Orthorhombic KYTi2O6 from first principles

This crystal was built from KLaHf2O6 (Cm; itself made from BaTiO3 by substitution) by relaxing it anew from a structure of space group Cm, then replacing Hf by Ti, then replacing La by Y.

How was it computed?
Structure relaxed by PBE in the program VASP. Also run on that structure: the hybrid HSE06 (VASP). Relaxed separately: the machine-learned potential SevenNet-0.

Computing times, on virtual CPUs of a shared server
Method | k-points | One run
PBE (VASP) | 7×7×3 | 2.4 min on 1 CPU
r2SCAN (VASP) | 7×7×3 | 5 min on 1 CPU
HSE06 (VASP) | 4×4×2 | 8.3 min on 6 CPUs
SevenNet-0 | n/a | under 1 s on 1 CPU
One run is the wall time to compute the 10-atom cell from scratch, at fixed geometry with those k-points, plus any analysis of its bands, orbitals and charges, which differs between methods.

A machine-learned potential finds that this structure, once disturbed, distorts and gains at least 32 meV per atom.

What does the calculation predict?
Property | PBE | HSE06 | SevenNet-0
Band gap (eV) | 2.29 | 3.79 | n/a
Formation energy (eV/atom) | −3.010 | n/a | −3.031
Volume per atom (Å³) | 12.14 | n/a | 12.15
Harmonic-mean electron mass (m_e) | 1.774 | n/a | n/a

In PBE the gap is indirect; the valence edge is mainly O p; the conduction edge is mainly Ti d.

What is known of its stability?
At 0 K, SevenNet-0 finds it unstable, with imaginary vibration at the zone centre (down to 71i cm⁻¹).

Where are the atoms?
The crystal is orthorhombic (Amm2). Its primitive cell in JSON:
{"lattice_angstrom": [[2.8259, -2.7704, 0.0057], [2.8259, 2.7704, 0.0057], [-0.0156, 0.0, 7.7505]], "species": ["O", "O", "O", "O", "O", "O", "K", "Y", "Ti", "Ti"], "fractional": [[0.0201, 0.5269, 0.2194], [0.5269, 0.0201, 0.2194], [0.5091, 0.5091, 0.4971], [0.0201, 0.5269, 0.7748], [0.5269, 0.0201, 0.7748], [0.54, 0.54, 0.9971], [0.9982, 0.9982, 0.4971], [0.9427, 0.9427, 0.9971], [0.4869, 0.4869, 0.2493], [0.4869, 0.4869, 0.7449]]}